Crystal record: Al4B2As3Sb3 (Cm)

The starting structure is that of AlAs (F-43m), with 1/3 of the Al replaced by B and 1/2 of the As replaced by Sb in one ordered arrangement.

Method
The geometry is from r2SCAN (our DFT code, 500 eV cutoff) under symmetry constraints. Values from PBEsol (our DFT code) and the machine-learned potential PET-OMAD-S follow a separate relaxation.

Computing times, on virtual CPUs of a shared Intel Xeon server
Method | k-points | One run
r2SCAN (our DFT code) | 7×4×7 | 2.9 min on 2 CPUs
r2SCAN (VASP) | 7×4×7 | not given
PBEsol (our DFT code) | 7×4×7 | 2.2 min on 2 CPUs
r2SCAN+D4 (VASP) | 7×4×7 | not given
HSE06 (VASP) | 3×2×3 | not given
PET-OMAD-S | n/a | under 1 s on 1 CPU
One run is the wall time to compute the 12-atom cell from scratch, at fixed geometry with those k-points, plus any analysis of its bands, orbitals and charges, which differs between methods. Semilocal runs correct the energies, forces and stresses of HSE06 (VASP) for a coarse k-mesh, and a single run's time leaves them out.

The hardness isn't simulated, but is estimated as 0.151 times the shear modulus, by Teter's empirical rule. In tests on known covalent crystals, that was typically within 20% of the measured hardness, and at times 50% off. It leaves out the hardening of real samples by alloying, dopants and other defects.

Structure
data_Al4B2As3Sb3
_symmetry_space_group_name_H-M 'Cm'
_symmetry_Int_Tables_number 8
_cell_length_a 17.453
_cell_length_b 3.955
_cell_length_c 7.998
_cell_angle_alpha 90
_cell_angle_beta 102.93
_cell_angle_gamma 90
loop_
_atom_site_label
_atom_site_fract_x
_atom_site_fract_y
_atom_site_fract_z
B1 0.9934 0 0.4952
B2 0.3377 0 0.6569
Al1 0.004 0 0.0091
Al2 0.3447 0 0.1775
Al3 0.6545 0 0.3436
Al4 0.6601 0 0.8125
As1 0.9296 0 0.2385
As2 0.5874 0 0.0411
As3 0.5616 0 0.5348
Sb1 0.9126 0 0.689
Sb2 0.253 0 0.3965
Sb3 0.2614 0 0.8554

Stability
At 0 K, PBEsol finds no imaginary vibration at the zone centre.

Properties
Property | r2SCAN | PBEsol | PET-OMAD-S
Formation energy (eV/atom) | −0.118 | 0.006 | −0.003
Bulk modulus (GPa) | n/a | 73 | 70
Vickers hardness estimate (GPa) | n/a | 6.5 | 5.8
Shear modulus (GPa) | n/a | 43 | 38